Relaxed structures: Pb4SnSe2Te3

Films of Pb4SnSe2Te3 with (010) faces were cut to different thicknesses. Each has the bulk's composition, and bare surfaces. Indices refer to the conventional cell of the ordered crystal (Cm). The in-plane lattice was held at the bulk's, and all atoms relaxed.

Pb4SnSe2Te3 (Cm), relaxed in PBEsol:
{"group": "Cm", "cell": {"a": 14.718, "b": 4.441, "c": 10.846, "beta": 119.47}, "sites": [["Pb", "2a", 0.0043, 0, 0.5147], ["Pb", "2a", 0.1021, 0.5, 0.8976], ["Pb", "2a", 0.1936, 0, 0.2854], ["Pb", "2a", 0.4047, 0, 0.0851], ["Se", "2a", 0.0005, 0, 0.9896], ["Se", "2a", 0.1997, 0, 0.8038], ["Sn", "2a", 0.298, 0.5, 0.7147], ["Te", "2a", 0.1013, 0.5, 0.4054], ["Te", "2a", 0.3087, 0.5, 0.2014], ["Te", "2a", 0.3871, 0, 0.6023]]}

Pb4SnSe2Te3 (Cm), relaxed in r2SCAN:
{"group": "Cm", "cell": {"a": 15.084, "b": 4.5, "c": 11.033, "beta": 119.9}, "sites": [["Pb", "2a", 0.0103, 0, 0.5133], ["Pb", "2a", 0.1079, 0.5, 0.8962], ["Pb", "2a", 0.1972, 0, 0.286], ["Pb", "2a", 0.4067, 0, 0.0835], ["Se", "2a", 0.1937, 0, 0.8061], ["Se", "2a", 0.4936, 0.5, 0.9911], ["Sn", "2a", 0.3059, 0.5, 0.7138], ["Te", "2a", 0.0969, 0.5, 0.4041], ["Te", "2a", 0.3031, 0.5, 0.2022], ["Te", "2a", 0.3848, 0, 0.6037]]}

The (010) surface of Pb4SnSe2Te3 (Cm), 4.4 Å film, relaxed in HSE06:
20
Lattice="13.4874 0.0613 0 -2.9295 10.627 0 0 0 15.2207" pbc="T T F"
Te 11.32 3.232 6.326
Pb 9.734 8.492 6.381
Pb 0.809 2.147 6.541
Te -0.522 7.581 6.483
Te 6.761 9.514 6.506
Sn 8.021 4.379 6.666
Pb 6.599 0.094 6.906
Pb 2.388 6.403 6.869
Se 3.792 1.049 7.027
Se 5.351 5.236 7.111
Se -2.858 10.519 8.11
Se 9.071 6.393 8.193
Pb 11.878 5.439 8.314
Pb 10.597 1.121 8.352
Sn -0.187 9.662 8.555
Te 7.686 2.299 8.737
Te 1.482 4.17 8.715
Pb 6.088 7.491 8.68
Pb 4.455 3.148 8.84
Te 3.112 8.515 8.894

The (010) surface of Pb4SnSe2Te3 (Cm), 4.4 Å film, relaxed in PBEsol:
20
Lattice="13.3118 0.0013 0 -2.938 10.4391 0 0 0 15.2207" pbc="T T F"
Te 11.096 3.165 6.28
Te -0.567 7.463 6.408
Te 6.569 9.302 6.363
Pb 9.613 8.302 6.505
Pb 0.795 2.06 6.688
Sn 8.024 4.246 6.711
Pb 6.567 0.075 6.922
Se 3.699 1.038 6.883
Se 5.202 5.106 6.906
Pb 2.341 6.226 6.946
Pb 10.466 1.007 8.275
Pb 11.754 5.295 8.299
Se 8.885 6.258 8.338
Se 10.389 10.326 8.315
Pb 5.982 7.281 8.532
Sn -0.101 9.465 8.51
Pb 4.426 3.082 8.716
Te 7.558 2.245 8.813
Te 1.382 4.082 8.858
Te 2.971 8.384 8.941

The (010) surface of Pb4SnSe2Te3 (Cm), 4.4 Å film, relaxed in r2SCAN:
20
Lattice="13.5025 0.058 0 -2.9356 10.6762 0 0 0 15.2207" pbc="T T F"
Te 11.347 3.237 6.322
Pb 9.734 8.522 6.329
Pb 0.817 2.17 6.499
Te -0.514 7.615 6.502
Te 6.776 9.548 6.527
Sn 7.994 4.402 6.643
Pb 6.591 0.091 6.902
Pb 2.392 6.44 6.859
Se 3.804 1.051 7.073
Se 5.362 5.257 7.173
Se -2.857 10.566 8.048
Se 9.087 6.418 8.148
Pb 11.875 5.458 8.318
Pb 10.611 1.131 8.362
Sn -0.225 9.711 8.578
Te 7.705 2.306 8.718
Te 1.493 4.181 8.694
Pb 6.1 7.537 8.721
Pb 4.45 3.155 8.892
Te 3.128 8.546 8.898

The (010) surface of Pb4SnSe2Te3 (Cm), 6.7 Å film, relaxed in HSE06:
30
Lattice="13.4874 0.0613 0 -2.9295 10.627 0 0 0 17.4413" pbc="T T F"
Te 6.951 9.504 6.435
Pb 6.421 0.239 6.539
Te 11.437 3.167 6.464
Te -0.49 7.499 6.496
Pb 2.128 6.475 6.572
Se 3.909 1.02 6.723
Pb 0.558 2.024 6.66
Sn 7.925 4.525 6.676
Se 5.514 5.254 6.67
Pb 9.602 8.528 6.725
Pb 10.617 1.044 8.721
Te 7.647 2.195 8.721
Pb 4.575 3.177 8.721
Te 1.563 4.22 8.721
Pb 12.002 5.35 8.721
Se 9.024 6.344 8.721
Pb 6.087 7.459 8.721
Te 3.108 8.598 8.721
Sn 0.15 9.664 8.721
Se -2.85 10.493 8.721
Se 3.909 1.02 10.719
Pb 9.602 8.528 10.716
Pb 0.558 2.024 10.781
Sn 7.925 4.525 10.765
Se 5.514 5.254 10.771
Pb 6.421 0.239 10.903
Pb 2.128 6.475 10.87
Te -0.49 7.499 10.945
Te 11.437 3.167 10.977
Te 6.951 9.504 11.006

The (010) surface of Pb4SnSe2Te3 (Cm), 6.7 Å film, relaxed in PBEsol:
30
Lattice="13.3118 0.0013 0 -2.938 10.4391 0 0 0 17.4413" pbc="T T F"
Te 6.787 9.299 6.448
Pb 6.365 0.21 6.521
Te 11.248 3.06 6.473
Te -0.527 7.361 6.516
Pb 2.12 6.343 6.574
Se 3.823 0.976 6.729
Pb 0.567 1.979 6.67
Sn 7.833 4.394 6.684
Se 5.396 5.132 6.676
Pb 9.46 8.319 6.723
Pb 10.473 0.97 8.721
Te 7.541 2.115 8.721
Pb 4.493 3.1 8.721
Te 1.52 4.154 8.721
Pb 11.807 5.211 8.721
Se 8.88 6.187 8.721
Pb 5.954 7.281 8.721
Te 3.029 8.447 8.721
Sn 0.087 9.478 8.721
Se -2.849 10.298 8.721
Se 3.823 0.976 10.712
Pb 9.46 8.319 10.718
Pb 0.567 1.979 10.772
Sn 7.833 4.394 10.758
Se 5.396 5.132 10.765
Pb 6.365 0.21 10.92
Pb 2.12 6.343 10.868
Te -0.527 7.361 10.925
Te 11.248 3.06 10.969
Te 6.787 9.299 10.994

The (010) surface of Pb4SnSe2Te3 (Cm), 6.7 Å film, relaxed in r2SCAN:
30
Lattice="13.5025 0.058 0 -2.9356 10.6762 0 0 0 17.4413" pbc="T T F"
Te 6.956 9.54 6.432
Pb 6.437 0.249 6.534
Te 11.453 3.172 6.462
Te -0.49 7.535 6.495
Pb 2.14 6.506 6.569
Se 3.91 1.019 6.725
Pb 0.57 2.026 6.659
Sn 7.925 4.55 6.666
Se 5.507 5.277 6.677
Pb 9.616 8.555 6.728
Pb 10.623 1.048 8.721
Te 7.659 2.217 8.721
Pb 4.568 3.19 8.721
Te 1.565 4.242 8.721
Pb 12.001 5.37 8.721
Se 9.027 6.359 8.721
Pb 6.079 7.495 8.721
Te 3.113 8.648 8.721
Sn 0.139 9.709 8.721
Se -2.849 10.537 8.721
Se 3.91 1.019 10.716
Pb 9.616 8.555 10.713
Pb 0.57 2.026 10.783
Sn 7.925 4.55 10.775
Se 5.507 5.277 10.765
Pb 6.437 0.249 10.907
Pb 2.14 6.506 10.872
Te -0.49 7.535 10.946
Te 11.453 3.172 10.979
Te 6.956 9.54 11.01

The (010) surface of Pb4SnSe2Te3 (Cm), 8.9 Å film, relaxed in HSE06:
40
Lattice="13.4874 0.0613 0 -2.9295 10.627 0 0 0 19.662" pbc="T T F"
Te 11.333 3.212 6.228
Te -0.512 7.619 6.326
Te 6.766 9.456 6.334
Pb 0.706 2.074 6.535
Pb 6.561 0.119 6.643
Pb 2.321 6.463 6.638
Pb 9.704 8.517 6.551
Se 3.825 1.094 6.749
Sn 8.006 4.441 6.667
Se 5.367 5.197 6.79
Pb 11.927 5.427 8.244
Pb 10.58 1.068 8.265
Se -2.853 10.536 8.324
Se 9.061 6.383 8.375
Sn -0.018 9.702 8.386
Pb 6.061 7.424 8.501
Te 7.638 2.189 8.602
Pb 4.507 3.161 8.633
Te 1.513 4.249 8.557
Te 3.088 8.553 8.695
Te 11.297 3.271 10.967
Pb 9.786 8.505 11.029
Te -0.57 7.472 11.06
Te 6.792 9.593 11.105
Pb 0.782 2.08 11.161
Se 3.782 1.039 11.287
Sn 8.19 4.419 11.276
Se 5.356 5.253 11.338
Pb 6.648 0.082 11.418
Pb 2.371 6.351 11.397
Se 9.104 6.438 12.913
Se -2.842 10.479 12.872
Pb 10.53 1.18 13.024
Pb 11.84 5.463 13.019
Sn -0.202 9.724 12.995
Pb 4.425 3.172 13.111
Pb 5.985 7.419 13.127
Te 7.697 2.336 13.336
Te 1.487 4.112 13.328
Te 3.124 8.495 13.434

The (010) surface of Pb4SnSe2Te3 (Cm), 8.9 Å film, relaxed in PBEsol:
40
Lattice="13.3118 0.0013 0 -2.938 10.4391 0 0 0 19.662" pbc="T T F"
Te 11.124 3.122 6.232
Te -0.56 7.505 6.332
Te 6.609 9.233 6.323
Pb 6.536 0.075 6.719
Se 3.741 1.07 6.693
Pb 0.708 2.009 6.672
Se 5.249 5.074 6.695
Pb 2.303 6.306 6.712
Sn 7.977 4.306 6.782
Pb 9.577 8.307 6.751
Pb 10.441 0.984 8.283
Pb 11.763 5.294 8.268
Sn -0.015 9.544 8.427
Pb 5.928 7.202 8.497
Se -2.886 10.378 8.545
Pb 4.438 3.097 8.59
Se 8.88 6.207 8.599
Te 7.517 2.12 8.742
Te 1.437 4.182 8.686
Te 2.971 8.39 8.792
Te 11.096 3.171 10.87
Te -0.608 7.339 10.92
Te 6.624 9.402 10.976
Se 3.693 0.986 11.062
Se 5.239 5.159 11.117
Pb 9.625 8.317 11.072
Pb 0.741 1.981 11.165
Sn 8.11 4.325 11.235
Pb 6.576 0.074 11.393
Pb 2.317 6.203 11.379
Pb 10.428 1.088 12.95
Pb 4.39 3.087 12.911
Pb 11.723 5.295 12.943
Sn -0.147 9.525 12.88
Se 8.928 6.29 12.969
Pb 5.895 7.229 12.99
Se -2.876 10.293 12.967
Te 7.565 2.286 13.33
Te 1.422 4.012 13.339
Te 2.999 8.341 13.43

The (010) surface of Pb4SnSe2Te3 (Cm), 8.9 Å film, relaxed in r2SCAN:
40
Lattice="13.5025 0.058 0 -2.9356 10.6762 0 0 0 19.662" pbc="T T F"
Te 11.351 3.222 6.228
Te -0.51 7.663 6.327
Te 6.768 9.481 6.347
Pb 0.711 2.08 6.525
Pb 9.712 8.554 6.546
Pb 6.563 0.114 6.637
Pb 2.328 6.504 6.629
Sn 8.003 4.466 6.658
Se 3.831 1.1 6.777
Se 5.367 5.213 6.827
Pb 11.936 5.452 8.244
Pb 10.59 1.069 8.266
Se -2.855 10.586 8.324
Se 9.073 6.407 8.368
Sn -0.027 9.748 8.395
Te 1.519 4.272 8.542
Pb 6.062 7.451 8.531
Te 7.648 2.196 8.591
Pb 4.507 3.169 8.671
Te 3.091 8.594 8.702
Te 11.31 3.285 10.96
Pb 9.791 8.536 10.991
Pb 0.779 2.084 11.131
Te -0.571 7.505 11.071
Te 6.803 9.639 11.12
Se 3.79 1.04 11.294
Sn 8.192 4.439 11.267
Se 5.364 5.277 11.338
Pb 6.653 0.085 11.418
Pb 2.371 6.378 11.396
Se -2.852 10.522 12.835
Se 9.114 6.467 12.885
Pb 10.547 1.195 13.033
Pb 11.846 5.481 13.025
Sn -0.216 9.775 13.004
Pb 4.428 3.187 13.116
Pb 5.994 7.447 13.137
Te 7.709 2.354 13.335
Te 1.485 4.114 13.315
Te 3.132 8.531 13.434
